Relaxed structures: TaPt5

The outermost plane of Pt on both faces of a (110) film of TaPt5 was replaced by Ni, Rh or Pd. The film has 24 atoms in its cell. They relaxed, at the in-plane lattice that an earlier step gave it.

A (110) film of TaPt5, about 14 Å thick ({311} on the underlying cubic axes), relaxed in PBEsol:
24
Lattice="5.5888 0.0001 0 -1.4593 4.6398 0 0 0 26.0087" pbc="T T F"
Pt 2.779 4.342 6.625
Pt -0.041 4.21 6.657
Pt 2.757 1.729 7.6
Ta 0.006 1.608 7.747
Pt 1.366 3.674 8.9
Pt 4.173 3.691 8.942
Pt 4.245 1.218 10.018
Pt 1.415 1.189 10.055
Ta 0 3.273 11.243
Pt 2.783 3.264 11.236
Pt 0.045 0.703 12.427
Pt 2.81 0.668 12.439
Pt 1.414 2.825 13.581
Pt 4.238 2.859 13.57
Ta 1.459 0.255 14.766
Pt 4.266 0.264 14.773
Pt 0.044 2.339 15.954
Pt 2.803 2.31 15.991
Pt -1.366 4.494 17.109
Pt 1.416 4.476 17.066
Ta 1.454 1.919 18.262
Pt 4.291 1.799 18.409
Pt 2.81 3.825 19.384
Pt 0.041 3.957 19.352

A (110) film of TaPt5, about 14 Å thick ({311} on the underlying cubic axes), relaxed in r2SCAN:
24
Lattice="5.5888 0.0001 0 -1.4593 4.6398 0 0 0 26.0087" pbc="T T F"
Pt 2.785 4.366 6.547
Pt -0.041 4.186 6.585
Pt 2.734 1.738 7.521
Ta 0.011 1.598 7.711
Pt 1.363 3.673 8.855
Pt 4.172 3.687 8.896
Pt 1.416 1.185 10.032
Pt 4.247 1.218 9.988
Ta 0 3.273 11.225
Pt 2.782 3.265 11.214
Pt 0.045 0.704 12.425
Pt 2.808 0.664 12.439
Pt 1.414 2.824 13.584
Pt 4.24 2.863 13.57
Ta 1.459 0.254 14.784
Pt 4.266 0.263 14.795
Pt 0.044 2.342 15.977
Pt 2.801 2.31 16.021
Pt 1.417 4.48 17.112
Pt -1.363 4.494 17.153
Ta 1.448 1.93 18.298
Pt 4.315 1.79 18.488
Pt 0.041 3.982 19.423
Pt 2.804 3.802 19.462

A (110) film of TaPt5, about 14 Å thick ({311} on the underlying cubic axes), with Ni for the outermost Pt, relaxed in PBEsol:
24
Lattice="5.5888 0.0001 0 -1.4593 4.6398 0 0 0 25.7581" pbc="T T F"
Ni -0.125 4.423 6.716
Ni 2.829 4.362 6.687
Pt 2.835 1.67 7.491
Ta -0.013 1.592 7.703
Pt 1.356 3.675 8.653
Pt 4.167 3.701 8.771
Pt 1.421 1.203 9.934
Pt 4.228 1.228 9.932
Ta 0.006 3.278 11.11
Pt 2.768 3.275 11.103
Pt 0.046 0.702 12.303
Pt 2.803 0.667 12.33
Pt 4.245 2.861 13.428
Pt 1.413 2.825 13.455
Ta 1.453 0.249 14.648
Pt 4.28 0.252 14.655
Pt 0.038 2.325 15.824
Pt 2.82 2.3 15.827
Pt 1.422 4.466 16.987
Pt -1.356 4.493 17.105
Ta 1.473 1.935 18.055
Pt 4.214 1.858 18.267
Ni 0.125 3.744 19.042
Ni 2.76 3.806 19.071

A (110) film of TaPt5, about 14 Å thick ({311} on the underlying cubic axes), with Ni for the outermost Pt, relaxed in r2SCAN:
24
Lattice="5.5888 0.0001 0 -1.4593 4.6398 0 0 0 25.7581" pbc="T T F"
Ni 2.853 4.363 6.604
Ni -0.147 4.465 6.648
Pt 2.865 1.682 7.392
Ta -0.024 1.585 7.679
Pt 1.357 3.669 8.562
Pt 4.166 3.709 8.728
Pt 1.423 1.204 9.905
Pt 4.222 1.234 9.912
Ta 0.008 3.28 11.091
Pt 2.757 3.28 11.08
Pt 0.044 0.703 12.297
Pt 2.797 0.663 12.334
Pt 4.251 2.865 13.424
Pt 1.415 2.824 13.462
Ta 1.451 0.248 14.667
Pt 4.292 0.248 14.678
Pt 2.826 2.294 15.846
Pt 0.036 2.324 15.853
Pt 1.423 4.459 17.03
Pt -1.357 4.499 17.196
Ta 1.484 1.942 18.079
Pt 4.183 1.845 18.366
Ni 0.147 3.702 19.11
Ni 2.736 3.804 19.154

A (110) film of TaPt5, about 14 Å thick ({311} on the underlying cubic axes), with Rh for the outermost Pt, relaxed in PBEsol:
24
Lattice="5.5888 0.0001 0 -1.4593 4.6398 0 0 0 25.7581" pbc="T T F"
Rh -0.051 4.274 6.553
Rh 2.789 4.381 6.554
Pt 2.775 1.729 7.492
Ta 0.01 1.562 7.616
Pt 1.352 3.697 8.732
Pt 4.184 3.69 8.788
Pt 1.413 1.196 9.931
Pt 4.246 1.221 9.91
Ta 0 3.276 11.114
Pt 2.776 3.267 11.109
Pt 0.048 0.705 12.301
Pt 2.809 0.671 12.319
Pt 4.239 2.857 13.439
Pt 1.411 2.822 13.457
Ta 1.459 0.251 14.644
Pt 4.272 0.261 14.649
Pt 0.046 2.331 15.827
Pt 2.803 2.307 15.848
Pt -1.352 4.47 17.026
Pt 1.405 4.478 16.97
Ta 1.449 1.965 18.142
Pt 4.273 1.798 18.266
Rh 2.8 3.787 19.205
Rh 0.051 3.893 19.205

A (110) film of TaPt5, about 14 Å thick ({311} on the underlying cubic axes), with Rh for the outermost Pt, relaxed in r2SCAN:
24
Lattice="5.5888 0.0001 0 -1.4593 4.6398 0 0 0 25.7581" pbc="T T F"
Rh -0.051 4.291 6.479
Rh 2.795 4.413 6.472
Pt 2.771 1.749 7.415
Ta 0.01 1.549 7.585
Pt 1.351 3.699 8.678
Pt 4.178 3.692 8.742
Pt 1.416 1.192 9.907
Pt 4.247 1.225 9.888
Ta 0.002 3.28 11.09
Pt 2.771 3.267 11.091
Pt 0.048 0.706 12.297
Pt 2.805 0.667 12.322
Pt 4.244 2.861 13.436
Pt 1.412 2.822 13.461
Ta 1.457 0.248 14.669
Pt 4.277 0.26 14.667
Pt 0.043 2.336 15.851
Pt 2.802 2.302 15.87
Pt 1.411 4.475 17.016
Pt -1.351 4.469 17.08
Ta 1.449 1.978 18.173
Pt 4.277 1.779 18.343
Rh 2.794 3.754 19.287
Rh 0.052 3.877 19.279

A (110) film of TaPt5, about 14 Å thick ({311} on the underlying cubic axes), with Pd for the outermost Pt, relaxed in PBEsol:
24
Lattice="5.5888 0.0001 0 -1.4593 4.6398 0 0 0 25.7581" pbc="T T F"
Pd -0.032 4.226 6.488
Pd 2.798 4.344 6.468
Pt 2.779 1.697 7.53
Ta 0.013 1.599 7.682
Pt 1.358 3.682 8.734
Pt 4.173 3.708 8.776
Pt 1.417 1.195 9.939
Pt 4.244 1.225 9.907
Ta 0.001 3.281 11.111
Pt 2.783 3.266 11.108
Pt 0.047 0.703 12.306
Pt 2.81 0.666 12.319
Pt 4.238 2.862 13.439
Pt 1.413 2.825 13.452
Ta 1.458 0.247 14.647
Pt 4.265 0.262 14.65
Pt 0.042 2.332 15.819
Pt 2.805 2.303 15.851
Pt -1.358 4.485 17.024
Pt 1.416 4.46 16.983
Ta 1.446 1.928 18.076
Pt 4.27 1.83 18.228
Pd 2.791 3.823 19.29
Pd 0.032 3.942 19.27

A (110) film of TaPt5, about 14 Å thick ({311} on the underlying cubic axes), with Pd for the outermost Pt, relaxed in r2SCAN:
24
Lattice="5.5888 0.0001 0 -1.4593 4.6398 0 0 0 25.7581" pbc="T T F"
Pd -0.024 4.201 6.402
Pd 2.812 4.371 6.378
Pt 2.763 1.7 7.461
Ta 0.021 1.592 7.651
Pt 1.354 3.684 8.683
Pt 4.17 3.708 8.721
Pt 1.418 1.194 9.915
Pt 4.245 1.228 9.878
Ta 0.002 3.283 11.093
Pt 2.783 3.267 11.087
Pt 0.047 0.704 12.301
Pt 2.808 0.662 12.319
Pt 4.24 2.866 13.439
Pt 1.413 2.824 13.457
Ta 1.458 0.245 14.665
Pt 4.266 0.261 14.671
Pt 0.041 2.334 15.843
Pt 2.803 2.3 15.88
Pt 1.419 4.459 17.037
Pt -1.354 4.483 17.076
Ta 1.438 1.936 18.107
Pt 4.285 1.827 18.297
Pd 2.777 3.796 19.38
Pd 0.024 3.967 19.356
